Relaxed structures: CdZnO2

A uniaxial stress strained CdZnO2 along [010]. Positive strain is tensile. Indices refer to the conventional cell of the ordered crystal (Cm). The atoms and the rest of the lattice relaxed, so that the only stress is the imposed one.

CdZnO2 (Cm), -0.5% uniaxial strain along [010], relaxed in PBE (GPAW):
{"group": "Cm", "cell": {"a": 11.376, "b": 3.393, "c": 6.031, "beta": 99.47}, "sites": [["Cd", "2a", 0.0052, 0.5, 0.5169], ["Cd", "2a", 0.2467, 0.5, 0.2401], ["O", "2a", 0.1722, 0, 0.0269], ["O", "2a", 0.2034, 0.5, 0.5856], ["O", "2a", 0.4313, 0, 0.835], ["O", "2a", 0.4436, 0.5, 0.2943], ["Zn", "2a", 0.2529, 0, 0.7561], ["Zn", "2a", 0.4946, 0.5, 0.995]]}

CdZnO2 (Cm), +0.5% uniaxial strain along [010], relaxed in PBE (GPAW):
{"group": "Cm", "cell": {"a": 11.372, "b": 3.427, "c": 5.998, "beta": 99.97}, "sites": [["Cd", "2a", 0.0052, 0.5, 0.5164], ["Cd", "2a", 0.2463, 0.5, 0.2392], ["O", "2a", 0.1722, 0, 0.027], ["O", "2a", 0.2038, 0.5, 0.5867], ["O", "2a", 0.4316, 0, 0.8358], ["O", "2a", 0.4437, 0.5, 0.295], ["Zn", "2a", 0.2529, 0, 0.7555], ["Zn", "2a", 0.4942, 0.5, 0.9944]]}

CdZnO2 (Cm), +1% uniaxial strain along [010], relaxed in PBE (GPAW):
{"group": "Cm", "cell": {"a": 11.371, "b": 3.444, "c": 5.982, "beta": 100.22}, "sites": [["Cd", "2a", 0.0051, 0.5, 0.5161], ["Cd", "2a", 0.2461, 0.5, 0.2387], ["O", "2a", 0.1722, 0, 0.027], ["O", "2a", 0.204, 0.5, 0.5872], ["O", "2a", 0.4318, 0, 0.8362], ["O", "2a", 0.4438, 0.5, 0.2954], ["Zn", "2a", 0.2529, 0, 0.7553], ["Zn", "2a", 0.4941, 0.5, 0.9941]]}

CdZnO2 (Cm), +1% uniaxial strain along [010], other dimensions held, relaxed in PBE (GPAW):
{"group": "Cm", "cell": {"a": 11.374, "b": 3.444, "c": 6.015, "beta": 99.71}, "sites": [["Cd", "2a", 0.0048, 0.5, 0.5151], ["Cd", "2a", 0.246, 0.5, 0.2391], ["O", "2a", 0.1726, 0, 0.028], ["O", "2a", 0.2038, 0.5, 0.5874], ["O", "2a", 0.4318, 0, 0.8359], ["O", "2a", 0.4438, 0.5, 0.2951], ["Zn", "2a", 0.2529, 0, 0.7555], ["Zn", "2a", 0.4942, 0.5, 0.9939]]}
